Li2Zn2PAs (R3m)

The starting structure is that of LiZnP (F-43m), with half of the P replaced by As in one ordered arrangement.

We optimised the atoms and lattice with plane-wave PBE in GPAW, keeping the symmetry. We then ran the hybrid HSE06 (VASP) and PBE+U (VASP; U = 7.5 eV on Zn d) on the result. For comparison we relaxed it with the machine-learned potential PET-OMat-S.

Computing times, on virtual CPUs of a shared server
Method | k-points | One run
PBE (GPAW) | 7×7×7 | 1.7 min on 2 CPUs
PBE+U (VASP) | 7×7×7 | not given
r2SCAN (GPAW) | 7×7×7 | 6.3 min on 2 CPUs
HSE06 (VASP) | 4×4×4 | not given
PET-OMat-S | n/a | under 1 s on 1 CPU
One run is the wall time to compute the 6-atom cell from scratch, at fixed geometry with those k-points, plus any analysis of its bands, orbitals and charges, which differs between methods.

The formation energy's elemental references include orthorhombic P.

data_Li2Zn2PAs
_symmetry_space_group_name_H-M 'R3m'
_symmetry_Int_Tables_number 160
_cell_length_a 4.146
_cell_length_b 4.146
_cell_length_c 20.305
_cell_angle_alpha 90
_cell_angle_beta 90
_cell_angle_gamma 120
loop_
_atom_site_label
_atom_site_fract_x
_atom_site_fract_y
_atom_site_fract_z
Li1 0 0 0.377
Li2 0 0 0.8731
P1 0 0 0.5002
Zn1 0 0 0.1272
Zn2 0 0 0.6226
As1 0 0 0.9999

Property | Method and value
Band gap (eV) | PBE gives 0.92, HSE06 gives 1.76, PBE+U gives 1.22
Formation energy (eV/atom) | PBE gives −0.538, PET-OMat-S gives −0.541
Volume per atom (Å³) | PBE gives 16.79, PET-OMat-S gives 16.81
Bulk modulus (GPa) | PET-OMat-S gives 59
Harmonic-mean electron mass (m_e) | PBE gives 0.087
Harmonic-mean hole mass (m_e) | PBE gives 0.16, PBE+U gives 0.20

In PBE the gap is direct; the valence edge is mainly As p and P p; the conduction edge is mainly Zn s, P s and As s.

At 0 K, PET-OMat-S finds no imaginary vibration in a supercell of 24 atoms.